ScPO4 (P6222)

This crystal was built from AlPO4 (P6222) by replacing Al by Sc.

How was it computed?
HSE06: hybrid DFT (VASP), gave the structure
G0W0@HSE06: many-body GW (VASP), at the HSE06 geometry
r2SCAN: meta-GGA DFT (VASP), relaxed for itself

Computing times, on virtual CPUs of a shared Intel Xeon server
Method | k-points | One run
HSE06 (VASP) | 3×3×2 | 11 min on 16 CPUs
r2SCAN (VASP) | 4×4×2 | 5.4 min on 2 CPUs
LAK (VASP) | 4×4×2 | 10 min on 2 CPUs
TASK (VASP) | 4×4×2 | 6.7 min on 1 CPU
DD-RSH-CAM (VASP) | 3×3×1 | 8 min on 6 CPUs
G0W0@HSE06 (VASP) | 3×3×1 | 36 min on 16 CPUs
evGW@r2SCAN (VASP) | 3×3×1 | 52 min on 16 CPUs
One run is the wall time to compute the 18-atom cell from scratch, at fixed geometry with those k-points, plus any analysis of its bands, orbitals and charges, which differs between methods. One run of DD-RSH-CAM (VASP) leaves out the run for its permittivity. Semilocal runs correct the energies, forces and stresses of HSE06 (VASP) for a coarse k-mesh, and a single run's time leaves them out.

The G0W0@HSE06 gap is rough, as its basis and k-mesh aren't fully converged. The formation energy's elemental references include orthorhombic P. The HSE06 k-mesh is coarse, which can put its gap about 0.05 eV off.

Where are the atoms?
The crystal is hexagonal, P6222 (No. 180), with a = 5.493 Å, c = 12.238 Å. Its sites are O 12k (0.1843, 0.4307, 0.2385); Sc 3c (1/2, 0, 0); P 3d (0, 1/2, 0.1667). Sc has 4 O at 1.96 Å; P has 4 O at 1.53 Å.

What does the calculation predict?
Property | HSE06 | G0W0@HSE06 | r2SCAN
Band gap (eV) | 6.87 | 8.19 | 5.70
Formation energy (eV/atom) | −3.041 | n/a | −3.056
Volume per atom (Å³) | 17.77 | n/a | 17.84
Harmonic-mean electron mass (m_e) | 0.650 | n/a | n/a

In HSE06 the valence edge is mainly O p; the conduction edge is mainly O s and Sc d. evGW@r2SCAN tends to overestimate gaps. The self-consistent evGW@r2SCAN in the program VASP gives a band gap of 9.46 eV. TASK in the program VASP disagrees on the harmonic-mean electron mass, giving 4.127 m_e.

What has been measured?
A sample of this composition has been made, with a cell that fits I41/amd (Spassky et al., 2022).

What is known of its stability?
At 0 K, PBEsol in the program VASP finds it unstable, with imaginary vibration at the zone centre (down to 41i cm⁻¹).